Crystal record: Ti4CN2O (P2/m)

The starting structure is a calculated one from the Alexandria database (agm004811015).

How was it computed?
r2SCAN: meta-GGA DFT (our DFT code), gave the structure
PBEsol: plane-wave DFT (our DFT code), relaxed for itself

Computing times, on virtual CPUs of a shared AMD EPYC server
Method | k-points | One run
r2SCAN (our DFT code) | 8×14×8 | 1.8 min on 1 CPU
PBEsol (our DFT code) | 8×14×8 | 77 s on 1 CPU
TM (VASP) | 8×14×8 | not given
revTPSS (VASP) | 8×14×8 | not given
HSE06 (our DFT code) | 7×11×7 | 92 s on 4 CPUs
HSE12s (our DFT code) | 7×11×7 | 90 s on 4 CPUs
PBEsol+DMFT (w2dynamics) | 12×8×8 | not given
One run is the wall time to compute the 8-atom cell from scratch, at fixed geometry with those k-points, plus any analysis of its bands, orbitals and charges, which differs between methods. DMFT's k-points and times are for primitive cells, which can have fewer atoms, and one run covers its bands and all the iterations of its loop.

The formation energy's elemental references include diamond-cubic C. The resistivity is only the part that phonons cause in a perfect, ordered crystal, by the Boltzmann equation with harmonic phonons and no thermal expansion. In tests, half of 74 compounds measured 1.1 to 2 times r2SCAN's value, or 1.2 to 2.1 times PBEsol's, in part from their defects. A quarter measured more, carbides often several times as much, and a few about a third less than was computed. Oxides are less sure: in IrO₂, both functionals give only about a quarter of a clean crystal's value. The mean over directions is the inverse of the mean conductivity, and is near a polycrystal's value.

What does the calculation predict?
Formation energy (eV/atom): r2SCAN gives −1.963, PBEsol gives −1.901
Volume per atom (Å³): r2SCAN gives 9.71, PBEsol gives 9.51
Resistivity from phonons at 300 K (mean over directions), in μΩ cm: r2SCAN gives 20.9, PBEsol gives 17.5
Bulk modulus (GPa): PBEsol gives 272

It has no band gap in r2SCAN, and the states at the Fermi level are mainly Ti d. It has none in HSE06 or HSE12s either. Dynamical mean-field theory (PBEsol+DMFT in w2dynamics; U = 4.6 eV and J = 0.57 eV on Ti d; a static U of 6 eV on N p and 8 eV on O p) describes the paramagnet at 600 K. Such results depend on U and J, and some true Mott insulators stay metals. The paramagnet is a Fermi liquid. It has a mass enhancement of 1.2 and no large unscreened d moment.

What is known of its stability?
At 0 K, r2SCAN finds no imaginary vibration in a supercell of 128 atoms.

Where are the atoms?
The crystal is monoclinic (P2/m). Its primitive cell in JSON:
{"lattice_angstrom": [[5.212, 0.0, 0.0023], [0.0, 3.0108, 0.0], [-1.7523, 0.0, 4.9514]], "species": ["C", "N", "N", "O", "Ti", "Ti", "Ti", "Ti"], "fractional": [[0.0, 0.0, 0.0], [0.5, 0.5, 0.0], [0.5, 0.0, 0.5], [0.0, 0.5, 0.5], [0.2636, 0.0, 0.7688], [0.7364, 0.0, 0.2312], [0.2546, 0.5, 0.2402], [0.7454, 0.5, 0.7598]]}